Relaxed structures: MnTe2

In MnTe2, every Te atom was replaced by S or Se. Each began in the structure of MnTe2, and the atoms and the lattice relaxed within its symmetry.

MnTe2 (Pa-3), spin-polarized, relaxed in LDA (Quantum ESPRESSO):
{"group": "Pa-3", "cell": {"a": 6.262}, "sites": [["Mn", "4a", 0, 0, 0], ["Te", "8c", 0.1343, 0.6343, 0.8657]]}

MnTe2 (Pa-3), spin-polarized, relaxed in r2SCAN (VASP) (doubtful):
{"group": "Pa-3", "cell": {"a": 6.996}, "sites": [["Mn", "4a", 0, 0, 0], ["Te", "8c", 0.1147, 0.6147, 0.8853]]}

MnS2 (Pa-3), spin-polarized, relaxed in LDA (Quantum ESPRESSO):
{"group": "Pa-3", "cell": {"a": 5.394}, "sites": [["Mn", "4a", 0, 0, 0], ["S", "8c", 0.1208, 0.6208, 0.8792]]}

MnSe2 (Pa-3), spin-polarized, relaxed in LDA (Quantum ESPRESSO):
{"group": "Pa-3", "cell": {"a": 5.744}, "sites": [["Mn", "4a", 0, 0, 0], ["Se", "8c", 0.1286, 0.6286, 0.8714]]}

MnSe2 (Pa-3), spin-polarized, relaxed in r2SCAN (VASP) (doubtful):
{"group": "Pa-3", "cell": {"a": 6.451}, "sites": [["Mn", "4a", 0, 0, 0], ["Se", "8c", 0.1067, 0.6067, 0.8933]]}
